Crystal record: Li3IrMn2O6 (C2/m)

The starting structure is that of Na3IrCd2O6 (C2/m), with Cd replaced by Mn, and Na replaced by Li.

VASP relaxed the atoms and the lattice in PBE+U, with PBE PAW potentials (Li_sv, O, Mn_pv, Ir), a 520 eV cutoff, Gaussian smearing of 0.05 eV, U = 3.9 eV on Mn d and 5×5×5 k-points along the computed cell's own vectors. r2SCAN was run once at that geometry, with no U, from the same starting spins. The spins are collinear and spin–orbit coupling is left out, so no moment has an orbital part. An atom's moment is the part within a sphere round it, so the atoms' moments needn't add up to the cell's. In a test, such moments on V to Ni lay typically 0.2 to 0.4 μB from measured ordered moments. In a test, a search of spin orders like the one below ended with antiparallel spins for three in four known antiferromagnets, and with parallel ones for seven in eight ferromagnets.

Computing times, on virtual CPUs of a shared server
Method | k-points | Work | Runs | Total CPU time
PBE+U (VASP) | 5×5×5 | 1 cell of 12 atoms, relaxed | 10 | 2.2 h
r2SCAN (VASP) | 5×5×5 | 1 cell of 12 atoms, fixed geometry | 1 | 15 min
A total includes any relaxation, mostly from another method's geometry, and further runs for band edges, spin states, other properties or references, whose cells and meshes can differ.

In a metal, r2SCAN tends to overstate moments. The PBE+U formation energy is against the pure elements, each relaxed by the same method but with no U on Mn. It includes the fitted corrections of Wang et al. (2021) that the Materials Project uses: −0.687 eV for each O and −1.668 eV for each Mn. In a test on known compounds, such values lay typically 0.05 eV per atom from measured enthalpies, and over 0.18 in one case of ten. It doesn't show whether the crystal is stable against other compounds.

The crystal is monoclinic (C2/m). Its 12-atom cell in fractional coordinates:
a, b, c = 5.215, 5.215, 5.274 Å; α, β, γ = 101.11°, 101.11°, 117.9°
Li 0.5 0.5 0.5
Li 0.8271 0.1729 0.5
Li 0.1729 0.8271 0.5
O 0.2525 0.2525 0.789
O 0.7475 0.7475 0.211
O 0.9288 0.5939 0.7557
O 0.4061 0.0712 0.2443
O 0.5939 0.9288 0.7557
O 0.0712 0.4061 0.2443
Mn 0.6706 0.3294 0
Mn 0.3294 0.6706 0
Ir 0 0 0

Spin moments in μB, in the same order of atoms:
PBE+U: 0.00 0.00 0.00 −0.11 −0.11 0.00 0.00 0.00 0.00 4.17 4.17 −0.36
r2SCAN: 0.00 0.00 0.00 −0.07 −0.07 0.06 0.06 0.06 0.06 3.90 3.90 −0.15

Net spin moment of the 12-atom cell: PBE+U gives 8.00 μB, r2SCAN gives 8.00 μB
Formation energy: PBE+U gives −1.897 eV/atom
Volume: PBE+U gives 9.80 Å³ per atom

In PBE+U the state given has antiparallel spins that don't cancel, and no gap or one of under 0.1 eV. Its spins started with sizes of 5 μB on Mn and 1 μB on Ir. The crystal was first relaxed from a start with parallel spins, and two other patterns of signs were then tried at that geometry. The first state is the one given. The nearest other had antiparallel spins that cancel, and lay 4 meV per atom of Ir or Mn above it. So small a difference leaves the true order open. The relaxation kept the symmetry of the atoms and their starting spins. Any distortions of under 0.02 Å were then averaged out.